Relaxed structures: Hf3InN2

In Hf3InN2, one In atom in 6 was replaced by Al, Si or Cd. All runs used one cell of 36 atoms, in which the atoms and the lattice relaxed.

Hf3InN2 (P63/mmc), relaxed in r2SCAN:
{"group": "P6_3/mmc", "cell": {"a": 3.2, "c": 20.268}, "sites": [["Hf", "2a", 0, 0, 0], ["Hf", "4f", "1/3", "2/3", 0.1287], ["In", "2b", 0, 0, 0.25], ["N", "4f", "1/3", "2/3", 0.5632]]}

Hf3InN2 (P63/mmc), relaxed in PBEsol:
{"group": "P6_3/mmc", "cell": {"a": 3.186, "c": 20.066}, "sites": [["Hf", "2a", 0, 0, 0], ["Hf", "4f", "1/3", "2/3", 0.1284], ["In", "2b", 0, 0, 0.25], ["N", "4f", "1/3", "2/3", 0.5645]]}

Al substituting for In in Hf3InN2 (P63/mmc), 1 in 6, relaxed in r2SCAN:
{"group": "P-62m", "cell": {"a": 5.535, "c": 20.164}, "sites": [["Al", "1a", 0, 0, 0], ["Hf", "2e", 0, 0, 0.2488], ["Hf", "4h", "1/3", "2/3", 0.2484], ["Hf", "6i", 0, 0.3305, 0.1188], ["Hf", "6i", 0, 0.6666, 0.378], ["In", "1b", 0, 0, 0.5], ["In", "2c", "1/3", "2/3", 0], ["In", "2d", "1/3", "2/3", 0.5], ["N", "6i", 0, 0.3335, 0.312], ["N", "6i", 0, 0.6663, 0.185]]}

Al substituting for In in Hf3InN2 (P63/mmc), 1 in 6, relaxed in PBEsol:
{"group": "P-62m", "cell": {"a": 5.509, "c": 19.988}, "sites": [["Al", "1a", 0, 0, 0], ["Hf", "2e", 0, 0, 0.2489], ["Hf", "4h", "1/3", "2/3", 0.2486], ["Hf", "6i", 0, 0.3308, 0.1194], ["Hf", "6i", 0, 0.6666, 0.3778], ["In", "1b", 0, 0, 0.5], ["In", "2c", "1/3", "2/3", 0], ["In", "2d", "1/3", "2/3", 0.5], ["N", "6i", 0, 0.3335, 0.3134], ["N", "6i", 0, 0.6662, 0.184]]}

Si substituting for In in Hf3InN2 (P63/mmc), 1 in 6, relaxed in r2SCAN:
{"group": "P-62m", "cell": {"a": 5.529, "c": 20.062}, "sites": [["Hf", "2e", 0, 0, 0.2479], ["Hf", "4h", "1/3", "2/3", 0.2466], ["Hf", "6i", 0, 0.3255, 0.1159], ["Hf", "6i", 0, 0.6665, 0.3772], ["In", "1b", 0, 0, 0.5], ["In", "2c", "1/3", "2/3", 0], ["In", "2d", "1/3", "2/3", 0.5], ["N", "6i", 0, 0.3337, 0.3106], ["N", "6i", 0, 0.6654, 0.1831], ["Si", "1a", 0, 0, 0]]}

Si substituting for In in Hf3InN2 (P63/mmc), 1 in 6, relaxed in PBEsol:
{"group": "P-62m", "cell": {"a": 5.502, "c": 19.89}, "sites": [["Hf", "2e", 0, 0, 0.2478], ["Hf", "4h", "1/3", "2/3", 0.2469], ["Hf", "6i", 0, 0.3267, 0.1165], ["Hf", "6i", 0, 0.6666, 0.377], ["In", "1b", 0, 0, 0.5], ["In", "2c", "1/3", "2/3", 0], ["In", "2d", "1/3", "2/3", 0.5], ["N", "6i", 0, 0.3336, 0.3121], ["N", "6i", 0, 0.6651, 0.1822], ["Si", "1a", 0, 0, 0]]}

Cd substituting for In in Hf3InN2 (P63/mmc), 1 in 6, relaxed in r2SCAN:
{"group": "P-62m", "cell": {"a": 5.547, "c": 20.244}, "sites": [["Cd", "1a", 0, 0, 0], ["Hf", "2e", 0, 0, 0.2495], ["Hf", "4h", "1/3", "2/3", 0.25], ["Hf", "6i", 0, 0.3329, 0.1217], ["Hf", "6i", 0, 0.6669, 0.3786], ["In", "1b", 0, 0, 0.5], ["In", "2c", "1/3", "2/3", 0], ["In", "2d", "1/3", "2/3", 0.5], ["N", "6i", 0, 0.3331, 0.3133], ["N", "6i", 0, 0.6659, 0.1865]]}

Cd substituting for In in Hf3InN2 (P63/mmc), 1 in 6, relaxed in PBEsol:
{"group": "P-62m", "cell": {"a": 5.527, "c": 20.012}, "sites": [["Cd", "1a", 0, 0, 0], ["Hf", "2e", 0, 0, 0.2495], ["Hf", "4h", "1/3", "2/3", 0.2499], ["Hf", "6i", 0, 0.3327, 0.1221], ["Hf", "6i", 0, 0.6669, 0.3781], ["In", "1b", 0, 0, 0.5], ["In", "2c", "1/3", "2/3", 0], ["In", "2d", "1/3", "2/3", 0.5], ["N", "6i", 0, 0.3331, 0.3146], ["N", "6i", 0, 0.6658, 0.185]]}
